Relaxed structures: GeBi4Te7

In GeBi4Te7, one Ge atom in 4 was replaced by Ti, Mo or Ru. All runs used one cell of 48 atoms, in which the atoms and the lattice relaxed.

Ti substituting for Ge in GeBi4Te7 (P-3m1), 1 in 4, spin-polarized, relaxed in r2SCAN+rVV10:
{"group": "P-3m1", "cell": {"a": 8.726, "c": 24.332}, "sites": [["Bi", "2d", "1/3", "2/3", 0.5841], ["Bi", "2d", "1/3", "2/3", 0.8466], ["Bi", "6i", 0.1658, 0.3317, 0.1507], ["Bi", "6i", 0.1666, 0.3332, 0.4159], ["Ge", "3e", 0, 0.5, 0], ["Te", "1b", 0, 0, 0.5], ["Te", "2c", 0, 0, 0.2225], ["Te", "2d", "1/3", "2/3", 0.0668], ["Te", "2d", "1/3", "2/3", 0.345], ["Te", "3f", 0, 0.5, 0.5], ["Te", "6i", 0, 0.5, 0.7779], ["Te", "6i", 0.1629, 0.3258, 0.9358], ["Te", "6i", 0.1667, 0.3333, 0.6551], ["Ti", "1a", 0, 0, 0]]}

Ti substituting for Ge in GeBi4Te7 (P-3m1), 1 in 4, spin-polarized, relaxed in rVV10:
{"group": "P-3m1", "cell": {"a": 8.929, "c": 24.125}, "sites": [["Bi", "2d", "1/3", "2/3", 0.5858], ["Bi", "2d", "1/3", "2/3", 0.8427], ["Bi", "6i", 0.166, 0.332, 0.1552], ["Bi", "6i", 0.1666, 0.3332, 0.4141], ["Ge", "3e", 0, 0.5, 0], ["Te", "1b", 0, 0, 0.5], ["Te", "2c", 0, 0, 0.2282], ["Te", "2d", "1/3", "2/3", 0.0692], ["Te", "2d", "1/3", "2/3", 0.3415], ["Te", "3f", 0, 0.5, 0.5], ["Te", "6i", 0.0013, 0.5007, 0.7725], ["Te", "6i", 0.1602, 0.3204, 0.9344], ["Te", "6i", 0.1666, 0.3333, 0.6583], ["Ti", "1a", 0, 0, 0]]}

Mo substituting for Ge in GeBi4Te7 (P-3m1), 1 in 4, spin-polarized, relaxed in r2SCAN+rVV10:
{"group": "P-3m1", "cell": {"a": 8.729, "c": 24.335}, "sites": [["Bi", "2d", "1/3", "2/3", 0.584], ["Bi", "2d", "1/3", "2/3", 0.8442], ["Bi", "6i", 0.1664, 0.3328, 0.1513], ["Bi", "6i", 0.1666, 0.3332, 0.4159], ["Ge", "3e", 0, 0.5, 0], ["Mo", "1a", 0, 0, 0], ["Te", "1b", 0, 0, 0.5], ["Te", "2c", 0, 0, 0.2225], ["Te", "2d", "1/3", "2/3", 0.0669], ["Te", "2d", "1/3", "2/3", 0.3449], ["Te", "3f", 0, 0.5, 0.5], ["Te", "6i", 0.0025, 0.5012, 0.2227], ["Te", "6i", 0.1606, 0.3213, 0.9363], ["Te", "6i", 0.1668, 0.3336, 0.6551]]}

Mo substituting for Ge in GeBi4Te7 (P-3m1), 1 in 4, spin-polarized, relaxed in rVV10:
{"group": "P-3m1", "cell": {"a": 8.928, "c": 24.138}, "sites": [["Bi", "2d", "1/3", "2/3", 0.5857], ["Bi", "2d", "1/3", "2/3", 0.8416], ["Bi", "6i", 0.1663, 0.3326, 0.1554], ["Bi", "6i", 0.1667, 0.3333, 0.4142], ["Ge", "3e", 0, 0.5, 0], ["Mo", "1a", 0, 0, 0], ["Te", "1b", 0, 0, 0.5], ["Te", "2c", 0, 0, 0.2281], ["Te", "2d", "1/3", "2/3", 0.0692], ["Te", "2d", "1/3", "2/3", 0.3413], ["Te", "3f", 0, 0.5, 0.5], ["Te", "6i", 0.0007, 0.5003, 0.7722], ["Te", "6i", 0.1582, 0.3165, 0.9349], ["Te", "6i", 0.1669, 0.3338, 0.6583]]}

Ru substituting for Ge in GeBi4Te7 (P-3m1), 1 in 4, relaxed in r2SCAN+rVV10:
{"group": "P-3m1", "cell": {"a": 8.687, "c": 24.355}, "sites": [["Bi", "2d", "1/3", "2/3", 0.5844], ["Bi", "2d", "1/3", "2/3", 0.8477], ["Bi", "6i", 0.1646, 0.3293, 0.1492], ["Bi", "6i", 0.1666, 0.3332, 0.4154], ["Ge", "3e", 0, 0.5, 0], ["Ru", "1a", 0, 0, 0], ["Te", "1b", 0, 0, 0.5], ["Te", "2c", 0, 0, 0.2223], ["Te", "2d", "1/3", "2/3", 0.0666], ["Te", "2d", "1/3", "2/3", 0.3438], ["Te", "3f", 0, 0.5, 0.5], ["Te", "6i", 0.0046, 0.5023, 0.7797], ["Te", "6i", 0.1531, 0.3063, 0.9394], ["Te", "6i", 0.1668, 0.3336, 0.6559]]}

Ru substituting for Ge in GeBi4Te7 (P-3m1), 1 in 4, relaxed in rVV10:
{"group": "P-3m1", "cell": {"a": 8.897, "c": 24.115}, "sites": [["Bi", "2d", "1/3", "2/3", 0.5861], ["Bi", "2d", "1/3", "2/3", 0.8435], ["Bi", "6i", 0.1647, 0.3294, 0.1534], ["Bi", "6i", 0.1666, 0.3332, 0.4137], ["Ge", "3e", 0, 0.5, 0], ["Ru", "1a", 0, 0, 0], ["Te", "1b", 0, 0, 0.5], ["Te", "2c", 0, 0, 0.228], ["Te", "2d", "1/3", "2/3", 0.0689], ["Te", "2d", "1/3", "2/3", 0.3404], ["Te", "3f", 0, 0.5, 0.5], ["Te", "6i", 0.0045, 0.5023, 0.7742], ["Te", "6i", 0.152, 0.304, 0.9378], ["Te", "6i", 0.1668, 0.3337, 0.6593]]}
